Relaxed structures: HfSn3O8

A uniaxial stress strained HfSn3O8 along [100]. Positive strain is tensile. Indices refer to the conventional cell of the ordered crystal (Pm). The atoms and the rest of the lattice relaxed, so that the only stress is the imposed one.

HfSn3O8 (Pm), -1.6% uniaxial strain along [100], relaxed in PBE:
{"group": "Pm", "cell": {"a": 5.827, "b": 3.988, "c": 9.547, "beta": 90.59}, "sites": [["Hf", "1a", 0.0605, 0, 0.3666], ["O", "1a", 0.3725, 0, 0.3009], ["O", "1a", 0.5185, 0, 0.9116], ["O", "1a", 0.8718, 0, 0.1977], ["O", "1a", 0.9979, 0, 0.5891], ["O", "1b", 0.0118, 0.5, 0.4258], ["O", "1b", 0.1152, 0.5, 0.8223], ["O", "1b", 0.4939, 0.5, 0.0769], ["O", "1b", 0.6113, 0.5, 0.6793], ["Sn", "1a", 0.5558, 0, 0.1293], ["Sn", "1b", 0.4469, 0.5, 0.8584], ["Sn", "1b", 0.9439, 0.5, 0.642]]}

HfSn3O8 (Pm), -0.8% uniaxial strain along [100], relaxed in PBE:
{"group": "Pm", "cell": {"a": 5.875, "b": 3.991, "c": 9.535, "beta": 90.57}, "sites": [["Hf", "1a", 0.0581, 0, 0.3665], ["O", "1a", 0.3664, 0, 0.2987], ["O", "1a", 0.5176, 0, 0.9114], ["O", "1a", 0.8662, 0, 0.1997], ["O", "1a", 0.9979, 0, 0.5894], ["O", "1b", 0.0125, 0.5, 0.4262], ["O", "1b", 0.12, 0.5, 0.8216], ["O", "1b", 0.496, 0.5, 0.0765], ["O", "1b", 0.6163, 0.5, 0.6802], ["Sn", "1a", 0.5538, 0, 0.1294], ["Sn", "1b", 0.449, 0.5, 0.8579], ["Sn", "1b", 0.9461, 0.5, 0.6426]]}

HfSn3O8 (Pm), +0.8% uniaxial strain along [100], relaxed in PBE:
{"group": "Pm", "cell": {"a": 5.969, "b": 3.999, "c": 9.504, "beta": 90.49}, "sites": [["Hf", "1a", 0.0535, 0, 0.3662], ["O", "1a", 0.3544, 0, 0.2941], ["O", "1a", 0.5152, 0, 0.911], ["O", "1a", 0.8553, 0, 0.2036], ["O", "1a", 0.9985, 0, 0.5901], ["O", "1b", 0.0135, 0.5, 0.4267], ["O", "1b", 0.1292, 0.5, 0.8202], ["O", "1b", 0.5005, 0.5, 0.0759], ["O", "1b", 0.6262, 0.5, 0.6819], ["Sn", "1a", 0.5502, 0, 0.1296], ["Sn", "1b", 0.4529, 0.5, 0.8569], ["Sn", "1b", 0.9506, 0.5, 0.6439]]}

HfSn3O8 (Pm), +1.6% uniaxial strain along [100], relaxed in PBE:
{"group": "Pm", "cell": {"a": 6.017, "b": 4.002, "c": 9.493, "beta": 90.46}, "sites": [["Hf", "1a", 0.0507, 0, 0.366], ["O", "1a", 0.3477, 0, 0.2915], ["O", "1a", 0.5149, 0, 0.9107], ["O", "1a", 0.8491, 0, 0.206], ["O", "1a", 0.9994, 0, 0.5905], ["O", "1b", 0.0137, 0.5, 0.4269], ["O", "1b", 0.1344, 0.5, 0.8193], ["O", "1b", 0.502, 0.5, 0.0756], ["O", "1b", 0.6315, 0.5, 0.6829], ["Sn", "1a", 0.5478, 0, 0.1297], ["Sn", "1b", 0.4554, 0.5, 0.8563], ["Sn", "1b", 0.9534, 0.5, 0.6445]]}

HfSn3O8 (Pm), +1.6% uniaxial strain along [100], other dimensions held, relaxed in PBE:
{"group": "Pm", "cell": {"a": 6.017, "b": 3.995, "c": 9.524, "beta": 90.55}, "sites": [["Hf", "1a", 0.0489, 0, 0.3659], ["O", "1a", 0.0019, 0, 0.5903], ["O", "1a", 0.3454, 0, 0.2911], ["O", "1a", 0.5192, 0, 0.911], ["O", "1a", 0.8464, 0, 0.2065], ["O", "1b", 0.0111, 0.5, 0.4269], ["O", "1b", 0.137, 0.5, 0.8186], ["O", "1b", 0.4977, 0.5, 0.0755], ["O", "1b", 0.6337, 0.5, 0.6834], ["Sn", "1a", 0.5454, 0, 0.1299], ["Sn", "1b", 0.4579, 0.5, 0.8563], ["Sn", "1b", 0.9553, 0.5, 0.6445]]}
